Relaxed structures: SnGe5Te6

One point defect at a time was put into SnGe5Te6: Ge vacancy (site 1 of 3); Te vacancy (site 3 of 4). The perfect cell has 24 atoms. Its lattice was held, and the atoms relaxed.

SnGe5Te6 (Pm), relaxed in LDA (CP2K):
{"group": "Pm", "cell": {"a": 4.292, "b": 12.555, "c": 6.011, "beta": 91.96}, "sites": [["Ge", "1a", 0.0128, 0, 0.9954], ["Ge", "2c", 0.0108, 0.3305, 0.9956], ["Ge", "2c", 0.506, 0.1623, 0.4949], ["Sn", "1b", 0.4952, 0.5, 0.5051], ["Te", "1a", 0.9529, 0, 0.526], ["Te", "1b", 0.4415, 0.5, 0.0157], ["Te", "2c", 0.4514, 0.1656, 0.0257], ["Te", "2c", 0.9546, 0.3237, 0.5258]]}

A neutral Ge vacancy (site 1 of 3) in SnGe5Te6 (Pm), 24-atom cell, relaxed in r2SCAN (our DFT code):
23
Lattice="4.0101 0 6.1488 -4.8969 0 6.1797 0 -12.7108 0" pbc="T T T"
Ge -0.003 -4.209 0.067
Ge -2.341 -10.672 3.074
Sn 2.007 -6.304 3.094
Te -0.454 -4.12 3.19
Te -0.394 -12.694 3.277
Te -0.462 -8.569 3.345
Ge -0.333 -8.552 6.143
Ge 3.956 -0.138 6.097
Ge -0.294 0 6.126
Te 1.463 -6.428 6.21
Te -3.018 -6.339 6.262
Te 1.61 -2.001 6.31
Te -2.943 -10.587 6.403
Te 1.545 -10.609 6.413
Te -2.995 -2.141 6.36
Ge 1.723 -2.059 9.033
Ge -2.799 -10.657 9.139
Ge -2.83 -2.104 9.132
Sn 1.595 -6.275 9.151
Te -0.936 -0.037 9.415
Te -0.901 -8.548 9.492
Te -0.911 -4.131 9.472
Ge -0.871 -8.448 12.301

A neutral Ge vacancy (site 1 of 3) in SnGe5Te6 (Pm), 24-atom cell, relaxed in PBEsol (our DFT code):
23
Lattice="3.9994 0 6.1091 -4.5729 0 5.9369 0 -12.6366 0" pbc="T T T"
Sn 1.961 -6.256 3.056
Te -0.274 -12.624 3.177
Te -0.285 -8.551 3.191
Te -0.274 -4.085 3.166
Ge -0.335 -12.6 6.016
Ge -0.334 -8.534 6.03
Te -2.677 -6.326 6.031
Te -2.56 -10.537 6.145
Ge 3.883 -8.304 6.116
Te 1.709 -6.366 6.107
Te -2.628 -2.11 6.125
Ge 3.913 -0.171 6.105
Ge 3.921 -4.158 6.21
Te 1.74 -2.057 6.193
Te 1.665 -10.555 6.252
Ge -2.55 -10.595 8.915
Ge -2.596 -2.087 8.894
Ge 1.753 -2.061 8.943
Ge 1.689 -10.601 9.05
Sn 1.702 -6.262 9.065
Te -0.575 -8.512 9.21
Te -0.565 -4.079 9.226
Te -0.581 -0.037 9.188

A neutral Ge vacancy (site 1 of 3) in SnGe5Te6 (Pm), 24-atom cell, relaxed in LDA (CP2K):
23
Lattice="3.9844 0 6.0758 -4.5976 0 5.9315 0 -12.5549 0" pbc="T T T"
Ge -0.07 -4.118 0.107
Sn -2.272 -6.226 2.937
Sn 1.987 -6.209 3.03
Te -0.304 -12.539 3.167
Te -0.308 -8.491 3.182
Te -0.309 -4.065 3.185
Ge -0.334 -12.502 5.987
Ge -0.324 -8.472 6.005
Te -2.73 -6.263 6.032
Te -2.62 -10.483 6.139
Ge 3.873 -8.235 6.082
Te 1.649 -6.356 6.086
Te -2.666 -2.118 6.116
Ge 3.905 -0.178 6.067
Te 1.631 -10.486 6.228
Te 1.688 -2.045 6.174
Ge -2.552 -10.526 8.878
Ge -2.582 -2.079 8.863
Ge 1.764 -2.045 8.894
Ge 1.702 -10.524 9.008
Te -0.629 -8.446 9.182
Te -0.61 -4.065 9.206
Te -0.636 -0.042 9.165

A neutral Te vacancy (site 3 of 4) in SnGe5Te6 (Pm), 24-atom cell, relaxed in r2SCAN (our DFT code):
23
Lattice="4.0101 0 6.1488 -4.8969 0 6.1797 0 -12.7108 0" pbc="T T T"
Sn 1.88 -6.318 3.03
Ge 1.957 -1.94 3.071
Te -0.524 -12.571 3.213
Te -0.566 -8.487 3.276
Te -0.663 -4.042 3.273
Ge -0.291 -12.452 5.95
Ge -4.584 -12.395 6.137
Ge -0.719 -4.258 6.134
Ge 3.953 -4.076 6.113
Ge -0.668 -8.638 6.22
Te 1.197 -6.27 6.24
Te -3.11 -6.12 6.234
Ge -2.389 -11.023 6.374
Te 1.459 -10.432 6.393
Te -3.091 -1.948 6.434
Te 1.313 -1.925 6.389
Ge -2.692 -10.575 8.878
Ge 1.542 -10.514 9.244
Sn 1.408 -6.367 9.221
Ge 1.504 -1.933 9.171
Te -0.996 -8.478 9.344
Te -0.97 -12.585 9.523
Te -1.055 -3.997 9.465

A neutral Te vacancy (site 3 of 4) in SnGe5Te6 (Pm), 24-atom cell, relaxed in PBEsol (our DFT code):
23
Lattice="3.9994 0 6.1091 -4.5729 0 5.9369 0 -12.6366 0" pbc="T T T"
Ge 1.853 -1.968 3.022
Te -0.37 -12.491 3.112
Sn 1.852 -6.289 3.072
Te -0.467 -3.969 3.133
Te -0.38 -8.475 3.174
Ge -4.426 -12.37 5.893
Ge -0.15 -12.374 5.866
Te -2.775 -6.115 6.043
Ge -2.248 -10.888 6.12
Ge -0.521 -8.587 6.101
Te 1.411 -6.168 6.139
Ge -0.553 -4.194 6.057
Ge 3.866 -4.096 6.125
Te -2.787 -1.935 6.147
Te 1.523 -1.922 6.236
Te 1.633 -10.377 6.272
Ge -2.557 -10.485 8.657
Ge 1.586 -1.94 9.032
Sn 1.575 -6.337 9.104
Te -0.718 -12.485 9.221
Ge 1.591 -10.486 9.155
Te -0.697 -8.452 9.158
Te -0.722 -3.964 9.173

A neutral Te vacancy (site 3 of 4) in SnGe5Te6 (Pm), 24-atom cell, relaxed in LDA (CP2K):
23
Lattice="3.9844 0 6.0758 -4.5976 0 5.9315 0 -12.5549 0" pbc="T T T"
Sn 1.862 -6.243 3.033
Ge 1.873 -1.948 3.012
Te -0.401 -12.414 3.112
Te -0.492 -3.959 3.139
Te -0.411 -8.406 3.166
Ge -0.189 -12.291 5.849
Ge -4.423 -12.274 5.893
Te -2.818 -6.09 6.028
Ge -0.57 -4.181 6.034
Ge -2.268 -10.82 6.127
Ge -0.548 -8.526 6.078
Te 1.384 -6.141 6.112
Ge 3.865 -4.067 6.085
Te -2.814 -1.923 6.149
Te 1.598 -10.307 6.237
Te 1.48 -1.916 6.218
Ge -2.556 -10.418 8.63
Sn 1.565 -6.288 9.046
Ge 1.58 -1.929 8.992
Ge 1.588 -10.409 9.089
Te -0.742 -8.384 9.134
Te -0.749 -12.407 9.209
Te -0.771 -3.95 9.157
